Relaxed structures: CuGaOSe

Hydrostatic pressure was applied to CuGaOSe. The atoms and the lattice relaxed at each pressure.

CuGaOSe (P3m1), unstable to distortion according to a learned potential, relaxed in r2SCAN (VASP):
{"group": "P3m1", "cell": {"a": 3.644, "c": 5.92}, "sites": [["Cu", "1c", "2/3", "1/3", 0.9575], ["Ga", "1a", 0, 0, 0.5649], ["O", "1a", 0, 0, 0.8688], ["Se", "1c", "2/3", "1/3", 0.3588]]}

CuGaOSe (P3m1), unstable to distortion according to a learned potential, relaxed in PBEsol (VASP):
{"group": "P3m1", "cell": {"a": 3.615, "c": 5.888}, "sites": [["Cu", "1c", "2/3", "1/3", 0.9535], ["Ga", "1a", 0, 0, 0.5672], ["O", "1a", 0, 0, 0.8739], ["Se", "1c", "2/3", "1/3", 0.3554]]}

CuGaOSe (P3m1), at 2.5 GPa, relaxed in r2SCAN (VASP):
{"group": "P3m1", "cell": {"a": 3.602, "c": 5.874}, "sites": [["Cu", "1c", "2/3", "1/3", 0.9568], ["Ga", "1a", 0, 0, 0.5651], ["O", "1a", 0, 0, 0.871], ["Se", "1c", "2/3", "1/3", 0.357]]}

CuGaOSe (P3m1), at 2.5 GPa, relaxed in PBEsol (VASP):
{"group": "P3m1", "cell": {"a": 3.574, "c": 5.843}, "sites": [["Cu", "1c", "2/3", "1/3", 0.9525], ["Ga", "1a", 0, 0, 0.5676], ["O", "1a", 0, 0, 0.8762], ["Se", "1c", "2/3", "1/3", 0.3537]]}

CuGaOSe (P3m1), at 5 GPa, relaxed in r2SCAN (VASP):
{"group": "P3m1", "cell": {"a": 3.565, "c": 5.834}, "sites": [["Cu", "1c", "2/3", "1/3", 0.9558], ["Ga", "1a", 0, 0, 0.5656], ["O", "1a", 0, 0, 0.8731], ["Se", "1c", "2/3", "1/3", 0.3554]]}

CuGaOSe (P3m1), at 5 GPa, relaxed in PBEsol (VASP):
{"group": "P3m1", "cell": {"a": 3.539, "c": 5.804}, "sites": [["Cu", "1c", "2/3", "1/3", 0.9516], ["Ga", "1a", 0, 0, 0.568], ["O", "1a", 0, 0, 0.8782], ["Se", "1c", "2/3", "1/3", 0.3522]]}

CuGaOSe (P3m1), at 7.5 GPa, relaxed in r2SCAN (VASP):
{"group": "P3m1", "cell": {"a": 3.534, "c": 5.795}, "sites": [["Cu", "1c", "2/3", "1/3", 0.955], ["Ga", "1a", 0, 0, 0.5659], ["O", "1a", 0, 0, 0.875], ["Se", "1c", "2/3", "1/3", 0.3541]]}

CuGaOSe (P3m1), at 7.5 GPa, relaxed in PBEsol (VASP):
{"group": "P3m1", "cell": {"a": 3.508, "c": 5.767}, "sites": [["Cu", "1c", "2/3", "1/3", 0.9508], ["Ga", "1a", 0, 0, 0.5684], ["O", "1a", 0, 0, 0.88], ["Se", "1c", "2/3", "1/3", 0.3509]]}

CuGaOSe (P3m1), at 10 GPa, relaxed in r2SCAN (VASP):
{"group": "P3m1", "cell": {"a": 3.507, "c": 5.76}, "sites": [["Cu", "1c", "2/3", "1/3", 0.9541], ["Ga", "1a", 0, 0, 0.5663], ["O", "1a", 0, 0, 0.8767], ["Se", "1c", "2/3", "1/3", 0.3529]]}

CuGaOSe (P3m1), at 10 GPa, relaxed in PBEsol (VASP):
{"group": "P3m1", "cell": {"a": 3.481, "c": 5.734}, "sites": [["Cu", "1c", "2/3", "1/3", 0.9498], ["Ga", "1a", 0, 0, 0.5688], ["O", "1a", 0, 0, 0.8817], ["Se", "1c", "2/3", "1/3", 0.3497]]}
